Relaxed structures: AgAlO2

Films of AgAlO2 with (10-10) faces were cut to different thicknesses. Each has the bulk's composition, and bare surfaces. The in-plane lattice was held at the bulk's, and all atoms relaxed.

The (10-10) surface of AgAlO2 (P63/mmc), 5.0 Å film, relaxed in HSE06:
16
Lattice="2.8879 0 0 0 12.2191 0 0 0 17.1592" pbc="T T F"
Ag 0 3.055 6.364
O 0 0.99 6.578
O 0 5.119 6.578
Al 1.444 0.28 7.409
Al 1.444 5.83 7.409
O 0 7.046 8.009
Ag 0 9.164 8.005
O 0 11.283 8.009
O 1.444 0.936 9.151
Ag 1.444 3.055 9.154
O 1.444 5.173 9.151
Al 0 6.389 9.75
Al 0 11.939 9.75
O 1.444 7.1 10.581
O 1.444 11.229 10.581
Ag 1.444 9.164 10.796

The (10-10) surface of AgAlO2 (P63/mmc), 5.0 Å film, relaxed in PBEsol:
16
Lattice="2.8816 0 0 0 12.1892 0 0 0 17.1592" pbc="T T F"
Ag 0 3.047 6.46
O 0 0.994 6.565
O 0 5.101 6.565
Al 1.441 0.274 7.403
Al 1.441 5.82 7.403
O 0 7.033 8.001
O 0 11.251 8.001
Ag 0 9.142 8.087
Ag 1.441 3.047 9.072
O 1.441 0.938 9.158
O 1.441 5.157 9.158
Al 0 6.369 9.756
Al 0 11.915 9.756
O 1.441 7.088 10.595
O 1.441 11.195 10.595
Ag 1.441 9.142 10.699

The (10-10) surface of AgAlO2 (P63/mmc), 5.0 Å film, relaxed in r2SCAN:
16
Lattice="2.8799 0 0 0 12.2606 0 0 0 17.1592" pbc="T T F"
Ag 0 3.065 6.423
O 0 0.993 6.578
O 0 5.137 6.578
Al 1.44 0.271 7.405
Al 1.44 5.86 7.405
O 0 7.067 8.009
O 0 11.324 8.009
Ag 0 9.195 8.064
O 1.44 0.937 9.15
Ag 1.44 3.065 9.096
O 1.44 5.193 9.15
Al 0 6.401 9.754
Al 0 11.99 9.754
O 1.44 7.123 10.582
O 1.44 11.268 10.582
Ag 1.44 9.195 10.737

The (10-10) surface of AgAlO2 (P63/mmc), 7.5 Å film, relaxed in HSE06:
24
Lattice="2.8879 0 0 0 12.2191 0 0 0 19.6548" pbc="T T F"
Ag 0 3.055 6.316
O 0 0.962 6.549
O 0 5.148 6.549
Al 1.444 0.229 7.386
Al 1.444 5.881 7.386
Ag 0 9.164 8.022
O 0 7.031 8.073
O 0 11.298 8.073
Ag 1.444 3.055 9.015
O 1.444 0.975 9.074
O 1.444 5.135 9.074
Al 0 0 9.827
Al 0 6.11 9.827
O 1.444 7.084 10.58
Ag 1.444 9.164 10.64
O 1.444 11.244 10.58
O 0 0.922 11.582
Ag 0 3.055 11.633
O 0 5.188 11.582
Al 1.444 6.338 12.269
Al 1.444 11.99 12.269
O 0 7.071 13.105
O 0 11.257 13.105
Ag 0 9.164 13.339

The (10-10) surface of AgAlO2 (P63/mmc), 7.5 Å film, relaxed in PBEsol:
24
Lattice="2.8816 0 0 0 12.1892 0 0 0 19.6548" pbc="T T F"
Ag 0 3.047 6.425
O 0 0.967 6.539
O 0 5.128 6.539
Al 1.441 0.224 7.376
Al 1.441 5.87 7.376
O 0 7.022 8.067
Ag 0 9.142 8.105
O 0 11.262 8.067
Ag 1.441 3.047 9.015
O 1.441 0.976 9.074
O 1.441 5.119 9.074
Al 0 0 9.827
Al 0 6.095 9.827
O 1.441 7.071 10.58
Ag 1.441 9.142 10.64
O 1.441 11.213 10.58
O 0 0.927 11.587
Ag 0 3.047 11.55
O 0 5.167 11.587
Al 1.441 6.319 12.278
Al 1.441 11.965 12.278
O 0 7.061 13.116
O 0 11.222 13.116
Ag 0 9.142 13.23

The (10-10) surface of AgAlO2 (P63/mmc), 7.5 Å film, relaxed in r2SCAN:
24
Lattice="2.8799 0 0 0 12.2606 0 0 0 19.6548" pbc="T T F"
Ag 0 3.065 6.382
O 0 0.964 6.552
O 0 5.166 6.552
Al 1.44 0.223 7.383
Al 1.44 5.907 7.383
O 0 7.056 8.074
Ag 0 9.195 8.079
O 0 11.335 8.074
Ag 1.44 3.065 9.012
O 1.44 0.974 9.073
O 1.44 5.156 9.073
Al 0 0 9.827
Al 0 6.13 9.827
O 1.44 7.105 10.582
Ag 1.44 9.195 10.643
O 1.44 11.286 10.582
O 0 0.925 11.581
Ag 0 3.065 11.575
O 0 5.205 11.581
Al 1.44 6.353 12.271
Al 1.44 12.038 12.271
O 0 7.095 13.103
O 0 11.296 13.103
Ag 0 9.195 13.272

The (10-10) surface of AgAlO2 (P63/mmc), 10.0 Å film, relaxed in HSE06:
32
Lattice="2.8879 0 0 0 12.2191 0 0 0 22.1503" pbc="T T F"
Ag 0 3.055 6.304
O 0 0.956 6.545
O 0 5.153 6.545
Al 1.444 0.227 7.386
Al 1.444 5.882 7.386
Ag 0 9.164 8.009
O 0 7.043 8.074
O 0 11.286 8.074
Ag 1.444 3.055 8.965
O 1.444 0.964 9.065
O 1.444 5.145 9.065
Al 0 6.137 9.832
Al 0 12.192 9.832
O 1.444 7.065 10.642
Ag 1.444 9.164 10.613
O 1.444 11.263 10.642
O 0 0.956 11.509
Ag 0 3.055 11.537
O 0 5.154 11.509
Al 1.444 0.028 12.318
Al 1.444 6.082 12.318
O 0 7.074 13.085
O 0 11.255 13.085
Ag 0 9.164 13.185
O 1.444 0.933 14.076
Ag 1.444 3.055 14.142
O 1.444 5.176 14.076
Al 0 6.337 14.764
Al 0 11.992 14.764
O 1.444 7.066 15.605
O 1.444 11.263 15.605
Ag 1.444 9.164 15.847

The (10-10) surface of AgAlO2 (P63/mmc), 10.0 Å film, relaxed in PBEsol:
32
Lattice="2.8816 0 0 0 12.1892 0 0 0 22.1503" pbc="T T F"
Ag 0 3.047 6.421
O 0 0.961 6.535
O 0 5.133 6.535
Al 1.441 0.225 7.377
Al 1.441 5.87 7.377
O 0 7.033 8.07
Ag 0 9.142 8.103
O 0 11.251 8.07
Ag 1.441 3.047 8.994
O 1.441 0.964 9.066
O 1.441 5.13 9.066
Al 0 6.125 9.829
Al 0 12.159 9.829
O 1.441 7.055 10.644
Ag 1.441 9.142 10.637
O 1.441 11.229 10.644
O 0 0.961 11.506
Ag 0 3.047 11.513
O 0 5.134 11.506
Al 1.441 0.031 12.321
Al 1.441 6.064 12.321
O 0 7.059 13.084
O 0 11.225 13.084
Ag 0 9.142 13.157
Ag 1.441 3.047 14.047
O 1.441 0.939 14.08
O 1.441 5.156 14.08
Al 0 6.32 14.773
Al 0 11.964 14.773
O 1.441 7.056 15.615
O 1.441 11.228 15.615
Ag 1.441 9.142 15.73

The (10-10) surface of AgAlO2 (P63/mmc), 10.0 Å film, relaxed in r2SCAN:
32
Lattice="2.8799 0 0 0 12.2606 0 0 0 22.1503" pbc="T T F"
Ag 0 3.065 6.375
O 0 0.959 6.549
O 0 5.172 6.549
Al 1.44 0.222 7.386
Al 1.44 5.908 7.386
O 0 7.067 8.078
Ag 0 9.195 8.072
O 0 11.324 8.078
Ag 1.44 3.065 8.982
O 1.44 0.964 9.066
O 1.44 5.167 9.066
Al 0 6.157 9.833
Al 0 12.234 9.833
O 1.44 7.088 10.644
Ag 1.44 9.195 10.629
O 1.44 11.303 10.644
O 0 0.958 11.507
Ag 0 3.065 11.521
O 0 5.173 11.507
Al 1.44 0.027 12.317
Al 1.44 6.103 12.317
O 0 7.094 13.084
O 0 11.297 13.084
Ag 0 9.195 13.168
O 1.44 0.936 14.072
Ag 1.44 3.065 14.078
O 1.44 5.194 14.072
Al 0 6.352 14.765
Al 0 12.038 14.765
O 1.44 7.089 15.601
O 1.44 11.302 15.601
Ag 1.44 9.195 15.775

The (10-10) surface of AgAlO2 (P63/mmc), 12.5 Å film, relaxed in HSE06:
40
Lattice="2.8879 0 0 0 12.2191 0 0 0 24.6458" pbc="T T F"
Ag 0 3.055 6.297
O 0 0.956 6.544
O 0 5.153 6.544
Al 1.444 0.225 7.385
Al 1.444 5.885 7.385
Ag 0 9.164 7.999
O 0 7.044 8.072
O 0 11.285 8.072
Ag 1.444 3.055 8.945
O 1.444 0.961 9.063
O 1.444 5.148 9.063
Al 0 6.135 9.836
Al 0 12.194 9.836
O 1.444 7.076 10.644
Ag 1.444 9.164 10.597
O 1.444 11.252 10.644
O 0 0.943 11.497
Ag 0 3.055 11.492
O 0 5.166 11.497
Al 1.444 0 12.323
Al 1.444 6.11 12.323
O 0 7.053 13.149
O 0 11.276 13.149
Ag 0 9.164 13.154
O 1.444 0.967 14.002
Ag 1.444 3.055 14.049
O 1.444 5.143 14.002
Al 0 0.025 14.81
Al 0 6.084 14.81
O 1.444 7.071 15.583
O 1.444 11.258 15.583
Ag 1.444 9.164 15.701
O 0 0.935 16.574
Ag 0 3.055 16.647
O 0 5.175 16.574
Al 1.444 6.334 17.26
Al 1.444 11.994 17.26
O 0 7.066 18.102
O 0 11.263 18.102
Ag 0 9.164 18.349

The (10-10) surface of AgAlO2 (P63/mmc), 12.5 Å film, relaxed in PBEsol:
40
Lattice="2.8816 0 0 0 12.1892 0 0 0 24.6458" pbc="T T F"
Ag 0 3.047 6.419
O 0 0.961 6.535
O 0 5.134 6.535
Al 1.441 0.223 7.377
Al 1.441 5.871 7.377
O 0 7.034 8.07
Ag 0 9.142 8.099
O 0 11.25 8.07
Ag 1.441 3.047 8.986
O 1.441 0.962 9.065
O 1.441 5.133 9.065
Al 0 6.122 9.833
Al 0 12.162 9.833
O 1.441 7.066 10.647
Ag 1.441 9.142 10.633
O 1.441 11.218 10.647
O 0 0.947 11.497
Ag 0 3.047 11.493
O 0 5.147 11.497
Al 1.441 0 12.323
Al 1.441 6.095 12.323
O 0 7.042 13.149
O 0 11.242 13.149
Ag 0 9.142 13.153
O 1.441 0.971 13.999
Ag 1.441 3.047 14.013
O 1.441 5.123 13.999
Al 0 0.027 14.813
Al 0 6.067 14.813
O 1.441 7.056 15.58
O 1.441 11.227 15.58
Ag 1.441 9.142 15.659
Ag 0 3.047 16.547
O 0 0.94 16.576
O 0 5.155 16.576
Al 1.441 6.318 17.269
Al 1.441 11.966 17.269
O 0 7.056 18.111
O 0 11.228 18.111
Ag 0 9.142 18.227

The (10-10) surface of AgAlO2 (P63/mmc), 12.5 Å film, relaxed in r2SCAN:
40
Lattice="2.8799 0 0 0 12.2606 0 0 0 24.6458" pbc="T T F"
Ag 0 3.065 6.373
O 0 0.959 6.551
O 0 5.172 6.551
Al 1.44 0.22 7.387
Al 1.44 5.91 7.387
O 0 7.068 8.08
Ag 0 9.195 8.067
O 0 11.323 8.08
Ag 1.44 3.065 8.971
O 1.44 0.961 9.067
O 1.44 5.17 9.067
Al 0 6.155 9.839
Al 0 12.236 9.839
O 1.44 7.099 10.648
Ag 1.44 9.195 10.62
O 1.44 11.292 10.648
O 0 0.945 11.498
Ag 0 3.065 11.493
O 0 5.185 11.498
Al 1.44 0 12.323
Al 1.44 6.13 12.323
O 0 7.075 13.148
O 0 11.315 13.148
Ag 0 9.195 13.153
O 1.44 0.968 13.998
Ag 1.44 3.065 14.025
O 1.44 5.162 13.998
Al 0 0.025 14.807
Al 0 6.106 14.807
O 1.44 7.091 15.579
O 1.44 11.3 15.579
Ag 1.44 9.195 15.674
O 0 0.938 16.566
Ag 0 3.065 16.579
O 0 5.193 16.566
Al 1.44 6.35 17.259
Al 1.44 12.04 17.259
O 0 7.089 18.095
O 0 11.302 18.095
Ag 0 9.195 18.273
